Trigonal In3Ge2 from first principles

In3Ge2 was built from Pb3Ge2 (R-3m; itself made from Pb by substitution) by replacing Pb by In.

Our DFT code relaxed the cell in rVV10, with our DFT code's soft PAW datasets, plane waves to 420 eV, Gaussian smearing of 0.1 eV.

Computing times, on virtual CPUs of a shared Intel Xeon (Granite Rapids) server
Method | k-points | One run
rVV10 (our DFT code) | 13×13×13 | 3.5 min on 1 CPU
r2SCAN (our DFT code) | 13×13×13 | 2.6 min on 1 CPU
One run is the wall time to compute the 5-atom cell from scratch, at fixed geometry with those k-points, plus any analysis of its bands, orbitals and charges, which differs between methods.

A machine-learned potential finds that this structure, once disturbed, distorts and gains at least 53 meV per atom. The density of states is a broadened average over interpolated bands, and can be 20% or more from the value at the Fermi level itself. The geometry comes from the rVV10 functional, which tends to make lattice constants too large, by up to about 3%.

data_In3Ge2
_symmetry_space_group_name_H-M 'R-3m'
_symmetry_Int_Tables_number 166
_cell_length_a 3.313
_cell_length_b 3.313
_cell_length_c 39.739
_cell_angle_alpha 90
_cell_angle_beta 90
_cell_angle_gamma 120
loop_
_atom_site_label
_atom_site_fract_x
_atom_site_fract_y
_atom_site_fract_z
Ge1 0 0 0.1036
In1 0 0 0.2958
In2 0 0 0.5

Property | rVV10
Formation energy (eV/atom) | 0.168
Volume per atom (Å³) | 25.18
Density of states at E_F (states/eV per atom) | 0.49

It has no band gap in rVV10, and the states at the Fermi level are mainly Ge p and In p. Local-orbital LDA in the program CP2K disagrees on the volume per atom, giving 22.26 Å³.

In rVV10 it is unstable against its elements.